Relaxed structures: Cu10Sn3

In Cu10Sn3, one Sn atom in 6 was replaced by Al or Sb. All runs used one cell of 26 atoms, in which the atoms and the lattice relaxed.

Cu10Sn3 (P63/m), relaxed in r2SCAN+rVV10+SOC:
{"group": "P6_3/m", "cell": {"a": 7.238, "c": 7.83}, "sites": [["Cu", "2b", 0, 0, 0], ["Cu", "2c", "1/3", "2/3", 0.25], ["Cu", "4f", "1/3", "2/3", 0.5774], ["Cu", "12i", 0.0278, 0.3572, 0.0838], ["Sn", "6h", 0.0227, 0.3169, 0.75]]}

Cu10Sn3 (P63/m), relaxed in HSE06:
{"group": "P6_3/m", "cell": {"a": 7.367, "c": 7.904}, "sites": [["Cu", "2b", 0, 0, 0], ["Cu", "2c", "1/3", "2/3", 0.25], ["Cu", "4f", "1/3", "2/3", 0.5805], ["Cu", "12i", 0.0261, 0.3557, 0.0844], ["Sn", "6h", 0.02, 0.3172, 0.75]]}

Cu10Sn3 (P63/m), relaxed in HISS:
{"group": "P6_3/m", "cell": {"a": 7.353, "c": 7.864}, "sites": [["Cu", "2b", 0, 0, 0], ["Cu", "2c", "1/3", "2/3", 0.25], ["Cu", "4f", "1/3", "2/3", 0.5818], ["Cu", "12i", 0.0251, 0.3545, 0.0846], ["Sn", "6h", 0.0187, 0.3178, 0.75]]}

Al substituting for Sn in Cu10Sn3 (P63/m), 1 in 6, relaxed in r2SCAN:
26
Lattice="7.2064 -0.0225 0 -3.6227 6.2737 0 0 0 7.8356" pbc="T T T"
Cu 4.773 0.217 0.536
Cu 1.309 2.08 0.546
Cu 4.718 3.984 0.523
Cu -0.015 4.164 0.5
Al -1.009 2.047 1.813
Cu 3.652 2.095 1.813
Sn 2.379 4.425 1.813
Sn -1.395 6.158 1.813
Cu 4.773 0.217 3.09
Cu 1.309 2.08 3.08
Cu 4.718 3.984 3.102
Cu -0.015 4.164 3.126
Cu 0.008 0.004 3.642
Cu -1.09 2.2 4.339
Cu 3.57 2.07 4.354
Cu 2.203 4.204 4.43
Cu -1.153 6.067 4.43
Sn 4.987 0.129 5.731
Sn 1.201 1.815 5.731
Cu -0.022 4.137 5.731
Sn 4.569 4.227 5.731
Cu 2.203 4.204 7.031
Cu -1.153 6.067 7.031
Cu 3.57 2.07 7.108
Cu -1.09 2.2 7.122
Cu 0.008 0.004 7.819

Al substituting for Sn in Cu10Sn3 (P63/m), 1 in 6, relaxed in PBEsol:
26
Lattice="7.1655 -0.0244 0 -3.6039 6.2428 0 0 0 7.8122" pbc="T T T"
Cu 4.74 0.219 0.531
Cu 1.309 2.07 0.541
Cu 4.686 3.958 0.518
Cu -0.014 4.146 0.499
Al -0.992 2.025 1.808
Cu 3.623 2.083 1.808
Sn 2.369 4.422 1.808
Sn -1.409 6.12 1.808
Cu 4.74 0.219 3.084
Cu 1.309 2.07 3.074
Cu 4.686 3.958 3.097
Cu -0.014 4.146 3.116
Cu 0.009 0.002 3.651
Cu 3.55 2.06 4.348
Cu -1.081 2.197 4.324
Cu 2.18 4.177 4.414
Cu -1.138 6.032 4.414
Sn 4.978 0.131 5.714
Sn 1.188 1.784 5.714
Cu -0.024 4.113 5.714
Sn 4.527 4.222 5.714
Cu 2.18 4.177 7.014
Cu -1.138 6.032 7.014
Cu 3.55 2.06 7.08
Cu -1.081 2.197 7.103
Cu 0.009 0.002 7.777

Al substituting for Sn in Cu10Sn3 (P63/m), 1 in 6, relaxed in r2SCAN+rVV10+SOC:
26
Lattice="7.1739 -0.0233 0 -3.6071 6.2471 0 0 0 7.7991" pbc="T T T"
Cu 4.749 0.212 0.532
Cu 1.305 2.072 0.542
Cu 4.696 3.966 0.52
Cu -0.015 4.147 0.499
Al -1.003 2.033 1.805
Cu 3.633 2.085 1.805
Sn 2.371 4.41 1.805
Sn -1.395 6.131 1.805
Cu 4.749 0.212 3.077
Cu 1.305 2.072 3.067
Cu 4.696 3.966 3.089
Cu -0.015 4.147 3.11
Cu 0.008 0.004 3.636
Cu 3.555 2.061 4.338
Cu -1.087 2.193 4.322
Cu 2.192 4.183 4.409
Cu -1.146 6.043 4.409
Sn 4.97 0.127 5.704
Sn 1.193 1.803 5.704
Cu -0.022 4.12 5.704
Sn 4.545 4.215 5.704
Cu 2.192 4.183 6.999
Cu -1.146 6.043 6.999
Cu 3.555 2.061 7.07
Cu -1.087 2.193 7.086
Cu 0.008 0.004 7.772

Al substituting for Sn in Cu10Sn3 (P63/m), 1 in 6, relaxed in HSE06:
26
Lattice="7.2974 -0.0193 0 -3.6654 6.3479 0 0 0 7.8809" pbc="T T T"
Cu 4.83 0.206 0.539
Cu 1.323 2.104 0.547
Cu 4.78 4.043 0.527
Cu -0.016 4.211 0.52
Al -1.032 2.058 1.823
Cu 3.706 2.118 1.823
Sn 2.417 4.459 1.823
Sn -1.404 6.242 1.823
Cu 4.83 0.206 3.108
Cu 1.323 2.104 3.1
Cu 4.78 4.043 3.12
Cu -0.016 4.211 3.127
Cu 0.005 0.004 3.655
Cu 3.623 2.099 4.411
Cu -1.11 2.222 4.372
Cu 2.244 4.255 4.458
Cu -1.171 6.157 4.458
Sn 5.057 0.119 5.764
Sn 1.203 1.853 5.764
Cu -0.02 4.196 5.764
Sn 4.642 4.298 5.764
Cu 3.623 2.099 7.117
Cu 2.244 4.255 7.07
Cu -1.171 6.157 7.07
Cu -1.11 2.222 7.156
Cu 0.005 0.004 7.872

Al substituting for Sn in Cu10Sn3 (P63/m), 1 in 6, relaxed in HISS:
26
Lattice="7.2821 -0.0176 0 -3.6563 6.3318 0 0 0 7.8495" pbc="T T T"
Cu 4.819 0.196 0.535
Cu 1.321 2.098 0.542
Cu 4.77 4.04 0.525
Cu -0.016 4.199 0.522
Al -1.036 2.051 1.816
Cu 3.698 2.112 1.816
Sn 2.412 4.437 1.816
Sn -1.393 6.23 1.816
Cu 4.819 0.196 3.097
Cu 1.321 2.098 3.09
Cu 4.77 4.04 3.108
Cu -0.016 4.199 3.11
Cu 0.003 0.005 3.637
Cu 3.619 2.095 4.401
Cu -1.11 2.212 4.361
Cu 2.248 4.247 4.441
Cu -1.174 6.149 4.441
Sn 5.042 0.116 5.741
Sn 1.2 1.861 5.741
Cu -0.018 4.192 5.741
Sn 4.643 4.288 5.741
Cu 2.248 4.247 7.041
Cu -1.174 6.149 7.041
Cu 3.619 2.095 7.08
Cu -1.11 2.212 7.121
Cu 0.003 0.005 7.844

Sb substituting for Sn in Cu10Sn3 (P63/m), 1 in 6, relaxed in r2SCAN:
26
Lattice="7.2996 -0.0088 0 -3.6574 6.3254 0 0 0 7.8505" pbc="T T T"
Cu -0.004 4.22 0.447
Cu 4.793 0.165 0.51
Cu 1.422 2.073 0.507
Cu 4.732 4.069 0.509
Sb -0.995 2.025 1.816
Cu 3.65 2.103 1.816
Sn 2.395 4.448 1.816
Sn -1.426 6.179 1.816
Cu 4.793 0.165 3.123
Cu 1.422 2.073 3.126
Cu 4.732 4.069 3.123
Cu -0.004 4.22 3.186
Cu -3.655 6.322 3.839
Cu 3.65 2.1 4.398
Cu -1.112 2.267 4.446
Cu 2.24 4.229 4.439
Cu -1.148 6.148 4.439
Sn 5.066 0.133 5.742
Sn 1.232 1.858 5.742
Cu -0.005 4.215 5.742
Sn 4.639 4.306 5.742
Cu -1.112 2.267 7.037
Cu 2.24 4.229 7.044
Cu -1.148 6.148 7.044
Cu 3.65 2.1 7.085
Cu -3.655 6.322 7.644

Sb substituting for Sn in Cu10Sn3 (P63/m), 1 in 6, relaxed in PBEsol:
26
Lattice="7.258 -0.0061 0 -3.6343 6.2842 0 0 0 7.8287" pbc="T T T"
Cu 4.755 0.171 0.504
Cu 1.424 2.065 0.5
Cu 4.707 4.033 0.504
Cu -0.004 4.19 0.451
Sb -0.97 1.987 1.811
Cu 3.632 2.091 1.811
Sn 2.388 4.441 1.811
Sn -1.437 6.134 1.811
Cu 4.755 0.171 3.119
Cu 1.424 2.065 3.122
Cu 4.707 4.033 3.118
Cu -0.004 4.19 3.172
Cu -3.633 6.282 3.806
Cu 3.632 2.089 4.386
Cu -1.101 2.259 4.431
Cu 2.221 4.203 4.424
Cu -1.136 6.103 4.424
Sn 5.058 0.14 5.726
Sn 1.222 1.828 5.726
Cu -0.004 4.19 5.726
Sn 4.597 4.301 5.726
Cu -1.101 2.259 7.021
Cu 2.221 4.203 7.028
Cu -1.136 6.103 7.028
Cu 3.632 2.089 7.065
Cu -3.633 6.282 7.646

Sb substituting for Sn in Cu10Sn3 (P63/m), 1 in 6, relaxed in r2SCAN+rVV10+SOC:
26
Lattice="7.2622 -0.0098 0 -3.6396 6.2953 0 0 0 7.8162" pbc="T T T"
Cu -0.005 4.199 0.449
Cu 4.767 0.164 0.507
Cu 1.415 2.064 0.504
Cu 4.709 4.047 0.506
Sb -0.987 2.008 1.808
Cu 3.631 2.093 1.808
Sn 2.386 4.431 1.808
Sn -1.424 6.149 1.808
Cu 4.767 0.164 3.11
Cu 1.415 2.064 3.113
Cu 4.709 4.047 3.11
Cu -0.005 4.199 3.168
Cu -3.637 6.292 3.817
Cu 3.63 2.09 4.381
Cu -1.107 2.257 4.426
Cu 2.228 4.208 4.419
Cu -1.143 6.118 4.419
Sn 5.045 0.132 5.717
Sn 1.223 1.845 5.717
Cu -0.005 4.195 5.717
Sn 4.613 4.289 5.717
Cu -1.107 2.257 7.007
Cu 2.228 4.208 7.014
Cu -1.143 6.118 7.014
Cu 3.63 2.09 7.052
Cu -3.637 6.292 7.616

Sb substituting for Sn in Cu10Sn3 (P63/m), 1 in 6, relaxed in HSE06:
26
Lattice="7.3926 -0.01 0 -3.7049 6.4212 0 0 0 7.8728" pbc="T T T"
Cu 4.86 0.159 0.519
Cu 1.418 2.111 0.516
Cu 4.805 4.137 0.519
Cu -0.003 4.29 0.482
Sb -1.043 2.063 1.822
Cu 3.685 2.139 1.822
Sn 2.44 4.505 1.822
Sn -1.439 6.296 1.822
Cu 4.86 0.159 3.125
Cu 1.418 2.111 3.127
Cu 4.805 4.137 3.124
Cu -0.003 4.29 3.161
Cu -3.7 6.413 3.854
Cu 3.692 2.128 4.437
Cu -1.132 2.288 4.462
Cu 2.284 4.286 4.457
Cu -1.166 6.25 4.458
Sn 5.121 0.114 5.758
Sn 1.236 1.9 5.758
Cu 0 4.274 5.758
Sn 4.726 4.359 5.758
Cu 3.692 2.128 7.079
Cu -1.132 2.288 7.054
Cu 2.284 4.286 7.059
Cu -1.166 6.25 7.058
Cu -3.7 6.413 7.662

Sb substituting for Sn in Cu10Sn3 (P63/m), 1 in 6, relaxed in HISS:
26
Lattice="7.3763 -0.0139 0 -3.7001 6.413 0 0 0 7.8355" pbc="T T T"
Cu 4.859 0.152 0.519
Cu 1.401 2.105 0.516
Cu 4.796 4.138 0.519
Cu -0.004 4.286 0.489
Sb -1.059 2.072 1.813
Cu 3.672 2.136 1.813
Sn 2.434 4.485 1.813
Sn -1.428 6.296 1.813
Cu 4.859 0.152 3.107
Cu 1.401 2.105 3.11
Cu 4.796 4.138 3.107
Cu -0.004 4.286 3.137
Cu -3.694 6.402 3.853
Cu 3.68 2.122 4.425
Cu -1.133 2.277 4.442
Cu 2.285 4.277 4.437
Cu -1.17 6.245 4.439
Sn 5.098 0.103 5.731
Sn 1.231 1.909 5.731
Cu -0.002 4.265 5.731
Sn 4.727 4.338 5.731
Cu 3.68 2.122 7.037
Cu -1.133 2.277 7.02
Cu 2.285 4.277 7.024
Cu -1.17 6.245 7.023
Cu -3.694 6.402 7.609
